Relaxed structures: Ga2AlN3

One point defect at a time was put into Ga2AlN3: N vacancy (next to 3 Al and 1 Ga); Al vacancy; Ga vacancy (site 2 of 2). The perfect cell has 48 atoms. Its lattice was held, and the atoms relaxed.

A neutral N vacancy (next to 3 Al and 1 Ga) in Ga2AlN3 (P63mc), 48-atom cell, spin-polarized, relaxed in PBE:
{"group": "P3m1", "cell": {"a": 6.375, "c": 15.53}, "sites": [["Al", "1a", 0, 0, 0.0002], ["Al", "1c", "2/3", "1/3", 0.5001], ["Al", "3d", 0.0003, 0.5001, 0.0005], ["Al", "3d", 0.1691, 0.3382, 0.4986], ["Ga", "1a", 0, 0, 0.3459], ["Ga", "1a", 0, 0, 0.665], ["Ga", "1c", "2/3", "1/3", 0.1656], ["Ga", "1c", "2/3", "1/3", 0.8354], ["Ga", "3d", 0.1658, 0.3317, 0.1668], ["Ga", "3d", 0.1667, 0.3334, 0.8352], ["Ga", "3d", 0.5001, 0.0003, 0.3344], ["Ga", "3d", 0.5003, 0.0005, 0.6653], ["N", "1a", 0, 0, 0.1228], ["N", "1a", 0, 0, 0.792], ["N", "1c", "2/3", "1/3", 0.2928], ["N", "1c", "2/3", "1/3", 0.6226], ["N", "1c", "2/3", "1/3", 0.9631], ["N", "3d", 0.0005, 0.5003, 0.1234], ["N", "3d", 0.1654, 0.3307, 0.2945], ["N", "3d", 0.1663, 0.3325, 0.6211], ["N", "3d", 0.1667, 0.3334, 0.9628], ["N", "3d", 0.5, 0, 0.7924], ["N", "3d", 0.5008, 0.0017, 0.4623]]}

A neutral Al vacancy in Ga2AlN3 (P63mc), 48-atom cell, spin-polarized, relaxed in PBE:
{"group": "P3m1", "cell": {"a": 6.375, "c": 15.53}, "sites": [["Al", "1c", "2/3", "1/3", 0.4998], ["Al", "3d", 0.1663, 0.3327, 0.5001], ["Al", "3d", 0.5026, 0.0052, 0.001], ["Ga", "1a", 0, 0, 0.3348], ["Ga", "1a", 0, 0, 0.6663], ["Ga", "1c", "2/3", "1/3", 0.1674], ["Ga", "1c", "2/3", "1/3", 0.8338], ["Ga", "3d", 0.1674, 0.3348, 0.8347], ["Ga", "3d", 0.1699, 0.3397, 0.1656], ["Ga", "3d", 0.5001, 0.0002, 0.3361], ["Ga", "3d", 0.5003, 0.0006, 0.665], ["N", "1a", 0, 0, 0.1412], ["N", "1a", 0, 0, 0.4622], ["N", "1a", 0, 0, 0.7939], ["N", "1c", "2/3", "1/3", 0.294], ["N", "1c", "2/3", "1/3", 0.6215], ["N", "1c", "2/3", "1/3", 0.9627], ["N", "3d", 0.0003, 0.5001, 0.4629], ["N", "3d", 0.1663, 0.3326, 0.6223], ["N", "3d", 0.1674, 0.3348, 0.2936], ["N", "3d", 0.1869, 0.3737, 0.9585], ["N", "3d", 0.5006, 0.0013, 0.7908], ["N", "3d", 0.501, 0.0021, 0.1236]]}

A neutral Ga vacancy (site 2 of 2) in Ga2AlN3 (P63mc), 48-atom cell, spin-polarized, relaxed in PBE:
{"group": "P3m1", "cell": {"a": 6.375, "c": 15.53}, "sites": [["Al", "1a", 0, 0, 0.0002], ["Al", "1c", "2/3", "1/3", 0.501], ["Al", "3d", 0.1688, 0.3375, 0.4997], ["Al", "3d", 0.5002, 0.0003, 0.9994], ["Ga", "1a", 0, 0, 0.6649], ["Ga", "1c", "2/3", "1/3", 0.1648], ["Ga", "1c", "2/3", "1/3", 0.835], ["Ga", "3d", 0.1663, 0.3327, 0.8352], ["Ga", "3d", 0.1671, 0.3342, 0.1654], ["Ga", "3d", 0.5002, 0.0004, 0.6661], ["Ga", "3d", 0.5025, 0.005, 0.3365], ["N", "1a", 0, 0, 0.1234], ["N", "1a", 0, 0, 0.4776], ["N", "1a", 0, 0, 0.7923], ["N", "1c", "2/3", "1/3", 0.2925], ["N", "1c", "2/3", "1/3", 0.6235], ["N", "1c", "2/3", "1/3", 0.9619], ["N", "3d", 0.0002, 0.5001, 0.7929], ["N", "3d", 0.1664, 0.3329, 0.9625], ["N", "3d", 0.1674, 0.3348, 0.6233], ["N", "3d", 0.1812, 0.3625, 0.2899], ["N", "3d", 0.5005, 0.001, 0.4636], ["N", "3d", 0.5005, 0.0011, 0.1214]]}
